Relaxed structures: VGe2Sb

In VGe2Sb, every V atom was replaced by Nb or Ta. Each began in the structure of VGe2Sb, and the atoms and the lattice relaxed within its symmetry.

VGe2Sb (P3m1), unstable to distortion according to a learned potential, relaxed in rev-vdW-DF2 (VASP):
{"group": "P3m1", "cell": {"a": 3.928, "c": 20.581}, "sites": [["Ge", "1a", 0, 0, 0.2535], ["Ge", "1a", 0, 0, 0.4982], ["Ge", "1b", "1/3", "2/3", 0.3213], ["Ge", "1b", "1/3", "2/3", 0.9354], ["Ge", "1c", "2/3", "1/3", 0.0156], ["Ge", "1c", "2/3", "1/3", 0.6949], ["Sb", "1a", 0, 0, 0.6278], ["Sb", "1c", "2/3", "1/3", 0.1496], ["Sb", "1c", "2/3", "1/3", 0.8594], ["V", "1a", 0, 0, 0.3799], ["V", "1b", "1/3", "2/3", 0.0652], ["V", "1b", "1/3", "2/3", 0.4455]]}

NbGe2Sb (P3m1), unstable to distortion according to a learned potential, relaxed in rev-vdW-DF2 (VASP):
{"group": "P3m1", "cell": {"a": 4.051, "c": 20.776}, "sites": [["Ge", "1a", 0, 0, 0.2452], ["Ge", "1a", 0, 0, 0.5065], ["Ge", "1b", "1/3", "2/3", 0.3158], ["Ge", "1b", "1/3", "2/3", 0.9295], ["Ge", "1c", "2/3", "1/3", 0.0097], ["Ge", "1c", "2/3", "1/3", 0.7003], ["Nb", "1a", 0, 0, 0.3772], ["Nb", "1b", "1/3", "2/3", 0.0635], ["Nb", "1b", "1/3", "2/3", 0.4534], ["Sb", "1a", 0, 0, 0.637], ["Sb", "1c", "2/3", "1/3", 0.1494], ["Sb", "1c", "2/3", "1/3", 0.8587]]}

TaGe2Sb (P3m1), unstable to distortion according to a learned potential, relaxed in rev-vdW-DF2 (VASP):
{"group": "P3m1", "cell": {"a": 4.056, "c": 20.778}, "sites": [["Ge", "1a", 0, 0, 0.2452], ["Ge", "1a", 0, 0, 0.5067], ["Ge", "1b", "1/3", "2/3", 0.3162], ["Ge", "1b", "1/3", "2/3", 0.9289], ["Ge", "1c", "2/3", "1/3", 0.01], ["Ge", "1c", "2/3", "1/3", 0.7009], ["Sb", "1a", 0, 0, 0.6378], ["Sb", "1c", "2/3", "1/3", 0.1488], ["Sb", "1c", "2/3", "1/3", 0.8579], ["Ta", "1a", 0, 0, 0.3774], ["Ta", "1b", "1/3", "2/3", 0.0628], ["Ta", "1b", "1/3", "2/3", 0.4536]]}

NbGe2Sb (P3m1), held on the lattice of VGe2Sb, relaxed in r2SCAN+D3(BJ) (VASP):
{"group": "P3m1", "cell": {"a": 3.913, "c": 20.407}, "sites": [["Ge", "1a", 0, 0, 0.243], ["Ge", "1a", 0, 0, 0.5124], ["Ge", "1b", "1/3", "2/3", 0.3118], ["Ge", "1b", "1/3", "2/3", 0.9268], ["Ge", "1c", "2/3", "1/3", 0.004], ["Ge", "1c", "2/3", "1/3", 0.7058], ["Nb", "1a", 0, 0, 0.3769], ["Nb", "1b", "1/3", "2/3", 0.0627], ["Nb", "1b", "1/3", "2/3", 0.4559], ["Sb", "1a", 0, 0, 0.6419], ["Sb", "1c", "2/3", "1/3", 0.1508], ["Sb", "1c", "2/3", "1/3", 0.8543]]}

NbGe2Sb (P3m1), held on the lattice of VGe2Sb, relaxed in rev-vdW-DF2 (VASP):
{"group": "P3m1", "cell": {"a": 3.928, "c": 20.589}, "sites": [["Ge", "1a", 0, 0, 0.2429], ["Ge", "1a", 0, 0, 0.5132], ["Ge", "1b", "1/3", "2/3", 0.3122], ["Ge", "1b", "1/3", "2/3", 0.9266], ["Ge", "1c", "2/3", "1/3", 0.0029], ["Ge", "1c", "2/3", "1/3", 0.7084], ["Nb", "1a", 0, 0, 0.3773], ["Nb", "1b", "1/3", "2/3", 0.062], ["Nb", "1b", "1/3", "2/3", 0.4557], ["Sb", "1a", 0, 0, 0.6435], ["Sb", "1c", "2/3", "1/3", 0.1498], ["Sb", "1c", "2/3", "1/3", 0.8517]]}
